Relaxed structures: Tl3AsSe2S

Films of Tl3AsSe2S with (010) faces were cut to different thicknesses. Each has the bulk's composition, and bare surfaces. Indices refer to the conventional cell of the ordered crystal (Cm). On the hexagonal axes of the simpler crystal in which S and Se aren't told apart, (010) is of the type {11-20}. The in-plane lattice was held at the bulk's, and all atoms relaxed.

Tl3AsSe2S (Cm), relaxed in PBEsol (GPAW):
{"group": "Cm", "cell": {"a": 7.256, "b": 9.544, "c": 6.066, "beta": 116.48}, "sites": [["As", "2a", 0.3083, 0, 0.2888], ["S", "2a", 0.2806, 0, 0.9032], ["Se", "4b", 0.0871, 0.1934, 0.2785], ["Tl", "2a", 0.3543, 0.5, 0.479], ["Tl", "4b", 0.1469, 0.3086, 0.8415]]}

The (010) surface of Tl3AsSe2S (Cm), 4.8 Å film, relaxed in r2SCAN (VASP):
7
Lattice="7.1889 0.0686 0 -2.4013 5.7633 0 0 0 16.6968" pbc="T T F"
Tl 1.254 0.051 5.667
Se 0.699 3.247 6.456
S 0.326 0.178 8.348
As -0.461 2.329 8.348
Tl 1.649 5.414 8.348
Se 0.699 3.247 10.241
Tl 1.254 0.051 11.03

The (010) surface of Tl3AsSe2S (Cm), 4.8 Å film, relaxed in PBEsol (GPAW):
7
Lattice="7.0851 -0.004 0 -2.4229 5.5617 0 0 0 16.6968" pbc="T T F"
Tl 1.3 0.07 5.776
Se 0.705 3.108 6.477
S 0.107 0.019 8.348
As -0.529 2.247 8.348
Tl 1.613 5.278 8.348
Se 0.705 3.108 10.22
Tl 1.3 0.07 10.92

The (010) surface of Tl3AsSe2S (Cm), 9.6 Å film, relaxed in r2SCAN (VASP):
14
Lattice="7.1889 0.0686 0 -2.4013 5.7633 0 0 0 21.489" pbc="T T F"
Tl 5.084 4.429 6.454
Se 2.036 3.804 6.616
As 0.381 2.863 8.036
Tl 4.022 0.667 8.235
S 0.99 0.718 8.391
Se 0.89 3.929 10.123
Tl 3.994 4.009 10.134
Tl 1.601 1.093 11.355
Se 5.685 1.082 11.366
S 3.383 3.634 13.098
Tl -0.774 3.514 13.254
As 2.775 5.779 13.453
Se -0.358 0.888 14.873
Tl 2.691 1.513 15.035

The (010) surface of Tl3AsSe2S (Cm), 9.6 Å film, relaxed in PBEsol (GPAW):
14
Lattice="7.0851 -0.004 0 -2.4229 5.5617 0 0 0 21.489" pbc="T T F"
Se 1.875 3.725 6.642
Tl 4.866 4.008 6.636
As 0.313 2.75 8.157
Tl 3.949 0.688 8.253
S 1.009 0.61 8.46
Tl 3.987 3.821 10.133
Se 0.949 3.85 10.205
Se 5.703 1.067 11.284
Tl 1.656 1.042 11.356
S 3.34 3.389 13.029
Tl -0.805 3.471 13.236
As 2.644 5.529 13.333
Se 6.629 0.942 14.847
Tl 2.535 1.23 14.853

The (010) surface of Tl3AsSe2S (Cm), 14.4 Å film, relaxed in r2SCAN (VASP):
21
Lattice="7.1889 0.0686 0 -2.4013 5.7633 0 0 0 26.2813" pbc="T T F"
Tl 5.239 4.492 6.334
Se 2.214 3.848 6.571
As 0.509 2.904 7.933
Tl 4.17 0.71 8.179
S 1.104 0.758 8.287
Se 0.931 3.955 10.051
Tl 4.09 4.008 10.097
Tl 1.806 1.114 11.228
Se 5.866 1.041 11.293
Tl -0.731 3.442 13.141
S 3.432 3.65 13.141
As 2.428 5.655 13.141
Se 5.866 1.041 14.988
Tl 1.806 1.114 15.054
Se 0.931 3.955 16.23
Tl 4.09 4.008 16.184
S 1.104 0.758 17.994
Tl 4.17 0.71 18.102
As 0.509 2.904 18.349
Se 2.214 3.848 19.711
Tl 5.239 4.492 19.947

The (010) surface of Tl3AsSe2S (Cm), 14.4 Å film, relaxed in PBEsol (GPAW):
21
Lattice="7.0851 -0.004 0 -2.4229 5.5617 0 0 0 26.2813" pbc="T T F"
Tl 5.001 4.053 6.571
Se 2.026 3.738 6.664
As 0.41 2.756 8.115
Tl 4.063 0.7 8.283
S 1.088 0.614 8.422
Se 0.954 3.846 10.2
Tl 4.053 3.833 10.152
Se 5.879 1.026 11.308
Tl 1.868 1.064 11.306
Tl -0.764 3.446 13.141
S 3.329 3.416 13.141
As 2.35 5.453 13.141
Se 5.879 1.026 14.974
Tl 1.868 1.064 14.975
Se 0.954 3.846 16.081
Tl 4.053 3.833 16.129
S 1.088 0.614 17.859
Tl 4.063 0.7 17.998
As 0.41 2.756 18.166
Se 2.026 3.738 19.617
Tl 5.001 4.053 19.71
